Relaxed structures: GaBPSb

One point defect at a time was put into GaBPSb: B vacancy (site 3 of 3); Sb vacancy (site 2 of 3). The perfect cell has 24 atoms. Its lattice was held, and the atoms relaxed.

GaBPSb (Cm), relaxed in r2SCAN:
{"group": "Cm", "cell": {"a": 19.496, "b": 3.765, "c": 6.607, "beta": 108.23}, "sites": [["B", "2a", 0.1748, 0, 0.8407], ["B", "2a", 0.3252, 0, 0.6846], ["B", "2a", 0.4952, 0.5, 0.0057], ["Ga", "2a", 0.181, 0.5, 0.3435], ["Ga", "2a", 0.3315, 0.5, 0.1573], ["Ga", "2a", 0.4934, 0, 0.4738], ["P", "2a", 0.2821, 0, 0.9311], ["P", "2a", 0.3044, 0.5, 0.5012], ["P", "2a", 0.4595, 0.5, 0.2538], ["Sb", "2a", 0.1214, 0, 0.0983], ["Sb", "2a", 0.1322, 0.5, 0.6511], ["Sb", "2a", 0.449, 0, 0.8091]]}

GaBPSb (Cm), relaxed in PBEsol:
{"group": "Cm", "cell": {"a": 19.393, "b": 3.727, "c": 6.594, "beta": 108.03}, "sites": [["B", "2a", 0.1747, 0, 0.84], ["B", "2a", 0.3249, 0, 0.6854], ["B", "2a", 0.4956, 0.5, 0.0057], ["Ga", "2a", 0.1825, 0.5, 0.3452], ["Ga", "2a", 0.331, 0.5, 0.1572], ["Ga", "2a", 0.4926, 0, 0.4733], ["P", "2a", 0.2816, 0, 0.9292], ["P", "2a", 0.3062, 0.5, 0.5057], ["P", "2a", 0.4593, 0.5, 0.2519], ["Sb", "2a", 0.1211, 0, 0.0959], ["Sb", "2a", 0.1318, 0.5, 0.6504], ["Sb", "2a", 0.4489, 0, 0.8101]]}

A neutral B vacancy (site 3 of 3) in GaBPSb (Cm), 24-atom cell, relaxed in r2SCAN:
23
Lattice="0 -7.5297 0 2.2868 3.7648 -6.1984 7.6306 -1.8824 6.066" pbc="T T T"
B 2.357 -3.761 -6.101
P 2.331 0.001 -4.163
P 2.27 -3.764 -4.134
Ga 4.475 -3.729 -3.23
Ga 1.28 -1.846 -3.205
Ga 4.518 -0.065 -3.235
Ga 1.25 1.853 -3.248
Sb 8.045 -1.875 -1.238
Sb 7.808 1.894 -0.898
P 4.16 -3.736 -0.744
P 4.171 -0.039 -0.744
Sb 1.23 -5.661 -0.63
Sb 1.247 -1.871 -0.575
Ga 6.381 -3.656 -0.085
Ga 6.394 -0.097 -0.094
B 3.388 -5.678 0.108
B 0.129 -3.771 0.084
B 3.418 -1.878 0.159
P 3.467 -5.681 2.097
P 3.448 -1.888 2.226
Sb 6.286 -7.485 2.473
Sb 6.334 -3.754 2.479
B 5.254 -1.866 3.054

A neutral B vacancy (site 3 of 3) in GaBPSb (Cm), 24-atom cell, relaxed in PBEsol:
23
Lattice="0 -7.4549 0 2.2966 3.7274 -6.1813 7.5973 -1.8637 6.0251" pbc="T T T"
B 2.365 -3.721 -6.092
P 2.337 -0.002 -4.162
P 2.275 -3.725 -4.134
Ga 4.473 -3.687 -3.229
Ga 1.271 -1.828 -3.201
Ga 4.518 -0.074 -3.23
Ga 1.247 1.833 -3.245
Sb 8.049 -1.856 -1.278
Sb 7.796 1.879 -0.911
P 4.131 -3.702 -0.747
P 4.147 -0.039 -0.746
Sb 1.239 -5.606 -0.627
Sb 1.246 -1.85 -0.575
Ga 6.358 -3.591 -0.096
Ga 6.377 -0.122 -0.103
B 3.403 -5.619 0.098
B 0.134 -3.736 0.078
B 3.413 -1.861 0.153
P 3.505 -5.627 2.089
P 3.436 -1.871 2.207
Sb 6.241 -7.383 2.459
Sb 6.287 -3.742 2.466
B 5.228 -1.846 3.035

A neutral Sb vacancy (site 2 of 3) in GaBPSb (Cm), 24-atom cell, relaxed in r2SCAN:
23
Lattice="0 -7.5297 0 2.2868 3.7648 -6.1984 7.6306 -1.8824 6.066" pbc="T T T"
B 2.286 -3.763 -6.096
B 2.724 -0.012 -5.83
P 2.288 -3.76 -4.125
P 2.248 -0.004 -4.016
Ga 4.461 -3.759 -3.158
Ga 1.198 1.939 -3.184
Ga 1.213 -1.937 -3.145
Ga 4.492 -0.001 -3.117
Sb 7.718 1.878 -0.903
P 4.217 -3.717 -0.694
P 4.237 -0.037 -0.668
Sb 1.187 -5.658 -0.571
Sb 1.196 -1.871 -0.525
Ga 6.569 -3.233 -0.308
Ga 6.593 -0.555 -0.325
B 3.435 -5.651 0.085
B 3.404 -1.874 0.155
P 3.39 -5.643 2.117
P 3.429 -1.88 2.224
Sb 6.312 -7.55 2.273
Sb 6.327 -3.742 2.294
B 5.237 -5.642 2.613
B 5.249 -1.883 3.024

A neutral Sb vacancy (site 2 of 3) in GaBPSb (Cm), 24-atom cell, relaxed in PBEsol:
23
Lattice="0 -7.4549 0 2.2966 3.7274 -6.1813 7.5973 -1.8637 6.0251" pbc="T T T"
B 2.302 -3.725 -6.091
B 2.726 -0.012 -5.817
P 2.296 -3.723 -4.13
P 2.24 -0.004 -4.011
Ga 1.195 -5.531 -3.179
Ga 4.454 -3.723 -3.148
Ga 1.214 -1.923 -3.133
Ga 4.476 0.002 -3.107
Sb 7.718 1.86 -0.926
P 4.199 -3.685 -0.685
P 4.226 -0.031 -0.655
Sb 1.195 -5.603 -0.571
Sb 1.205 -1.851 -0.521
Ga 6.599 -0.565 -0.372
Ga 6.563 -3.198 -0.34
B 3.438 -5.595 0.081
B 3.407 -1.853 0.152
P 3.368 -5.585 2.104
Sb 6.278 -7.471 2.234
P 3.419 -1.862 2.204
Sb 6.299 -3.706 2.265
B 5.204 -5.584 2.632
B 5.23 -1.862 2.995
